Orthorhombic In3Al3P3Sb2As from first principles

This crystal was built from InAlPAs (Pmm2; itself made from InP by substitution) by replacing 66.7% of the As by Sb in an ordered pattern.

How was it computed?
The geometry is from PBE (420 eV cutoff) under symmetry constraints. Values from the machine-learned potential PET-OMat-S and r2SCAN follow a separate relaxation.

Computing times, on virtual CPUs of a shared Intel Xeon (Granite Rapids) server
Method | k-points | One run
PBE | 7×3×5 | 2 min on 1 CPU
r2SCAN | 7×3×5 | 84 s on 1 CPU
PET-OMat-S | n/a | under 1 s on 1 CPU
One run is the wall time to compute the 12-atom cell from scratch, at fixed geometry with those k-points, plus any analysis of its bands, orbitals and charges, which differs between methods.

The formation energy's elemental references include orthorhombic P.

Where are the atoms?
The crystal is orthorhombic (Pmm2). Its primitive cell in POSCAR format:
In3Al3P3Sb2As
1.0
4.2035 0 0
0 12.9126 0
0 0 5.9091
Al P Sb As In
3 3 2 1 3
Direct
0 0 0.0095
0.5 0.1374 0.5156
0.5 0.8626 0.5156
0.5 0 0.2388
0 0.1402 0.7366
0 0.8598 0.7366
0.5 0.3105 0.2722
0.5 0.6895 0.2722
0 0.5 0.7676
0 0.313 0.9664
0.5 0.5 0.5025
0 0.687 0.9664

What does the calculation predict?
Property | Method and value
Band gap (eV) | PBE gives 0.00, r2SCAN gives 0.17
Formation energy (eV/atom) | PBE gives −0.276, PET-OMat-S gives −0.271
Volume per atom (Å³) | PBE gives 26.73, PET-OMat-S gives 26.70, r2SCAN gives 26.08
Bulk modulus (GPa) | PBE gives 55, PET-OMat-S gives 55, r2SCAN gives 64

It has no band gap in PBE.

What is known of its stability?
At 0 K, PBE finds no imaginary vibration at the zone centre. Its PBE energy of mixing from InAlPAs and InAlPSb in the Pmm2 structure is +11 meV/atom.